TaWO6 (Fm-3m)

The starting structure is a calculated one from the Alexandria database (agm005820291).

Structure relaxed by r2SCAN in our DFT code. Relaxed separately: the hybrid HSE06 (our DFT code), PBEsol (our DFT code) and the machine-learned potential CHGNet 0.3.0.

Computing times, on virtual CPUs of a shared AMD EPYC server
Method | k-points | One run
r2SCAN (our DFT code) | 9×9×9 | 27 s on 1 CPU
r2SCAN (VASP) | 9×9×9 | not given
PBEsol (our DFT code) | 9×9×9 | 12 s on 1 CPU
r2SCAN-L (VASP) | 9×9×9 | not given
r2SCAN+SOC (VASP) | 9×9×9 | not given
r2SCAN (our DFT code, second run) | 9×9×9 | 14 s on 1 CPU
HSE06 (our DFT code) | 7×7×7 | 30 s on 4 CPUs
CHGNet 0.3.0 | n/a | under 1 s on 1 CPU
One run is the wall time to compute the 8-atom cell from scratch, at fixed geometry with those k-points, plus any analysis of its bands, orbitals and charges, which differs between methods.

HSE06 tends to make a metal's bands too wide and its moments too large, so a GGA is often nearer to measurement. The density of states is a broadened average over interpolated bands, and can be 20% or more from the value at the Fermi level itself.

data_TaWO6
_symmetry_space_group_name_H-M 'Fm-3m'
_symmetry_Int_Tables_number 225
_cell_length_a 7.717
_cell_length_b 7.717
_cell_length_c 7.717
_cell_angle_alpha 90
_cell_angle_beta 90
_cell_angle_gamma 90
loop_
_atom_site_label
_atom_site_fract_x
_atom_site_fract_y
_atom_site_fract_z
O1 0 0 0.2544
Ta1 0 0 0
W1 0 0 0.5

Property | r2SCAN | HSE06 | PBEsol | CHGNet 0.3.0
Formation energy (eV/atom) | −2.348 | −2.105 | −2.243 | n/a
Volume per atom (Å³) | 14.36 | 14.25 | 14.37 | 14.94
Bulk modulus (GPa) | n/a | 238 | 223 | 188
Density of states at E_F (states/eV per atom) | 0.57 | 0.48 | 0.58 | n/a
Shear modulus (GPa) | n/a | 109 | 104 | 70
Debye temperature from elasticity (K) | n/a | 554 | 540 | 448
Highest phonon at Γ (cm⁻¹) | n/a | 1053 | 1015 | 970

It has no band gap in r2SCAN, and the states at the Fermi level are mainly O p. It has none in HSE06 either.

At 0 K, PBEsol finds it unstable, with imaginary vibration at the zone centre (down to 98i cm⁻¹).